Relaxed structures: In2AsSb

In In2AsSb at 3 GPa, every As atom was replaced by N or P. Each began in the structure of In2AsSb, and the atoms and the lattice relaxed at 3 GPa within its symmetry.

In2AsSb (P-4m2), at 3 GPa, relaxed in r2SCAN (VASP):
{"group": "P-4m2", "cell": {"a": 4.4, "c": 6.227}, "sites": [["As", "1a", 0, 0, 0], ["In", "2g", 0, 0.5, 0.7672], ["Sb", "1c", 0.5, 0.5, 0.5]]}

In2AsSb (P-4m2), at 3 GPa, relaxed in rSCAN (VASP):
{"group": "P-4m2", "cell": {"a": 4.405, "c": 6.216}, "sites": [["As", "1a", 0, 0, 0], ["In", "2g", 0, 0.5, 0.7671], ["Sb", "1c", 0.5, 0.5, 0.5]]}

In2NSb (P-4m2), at 3 GPa, relaxed in r2SCAN (VASP):
{"group": "P-4m2", "cell": {"a": 3.913, "c": 6.032}, "sites": [["In", "2g", 0, 0.5, 0.8241], ["N", "1a", 0, 0, 0], ["Sb", "1c", 0.5, 0.5, 0.5]]}

In2NSb (P-4m2), at 3 GPa, relaxed in PBE (Quantum ESPRESSO):
{"group": "P-4m2", "cell": {"a": 3.881, "c": 6.267}, "sites": [["In", "2g", 0, 0.5, 0.8257], ["N", "1a", 0, 0, 0], ["Sb", "1c", 0.5, 0.5, 0.5]]}

In2PSb (P-4m2), at 3 GPa, relaxed in r2SCAN (VASP):
{"group": "P-4m2", "cell": {"a": 4.327, "c": 6.145}, "sites": [["In", "2g", 0, 0.5, 0.7754], ["P", "1a", 0, 0, 0], ["Sb", "1c", 0.5, 0.5, 0.5]]}

In2PSb (P-4m2), at 3 GPa, relaxed in PBE (Quantum ESPRESSO):
{"group": "P-4m2", "cell": {"a": 4.357, "c": 6.196}, "sites": [["In", "2g", 0, 0.5, 0.7758], ["P", "1a", 0, 0, 0], ["Sb", "1c", 0.5, 0.5, 0.5]]}

In2PSb (P-4m2), at 3 GPa, relaxed in rSCAN (VASP):
{"group": "P-4m2", "cell": {"a": 4.325, "c": 6.149}, "sites": [["In", "2g", 0, 0.5, 0.7755], ["P", "1a", 0, 0, 0], ["Sb", "1c", 0.5, 0.5, 0.5]]}
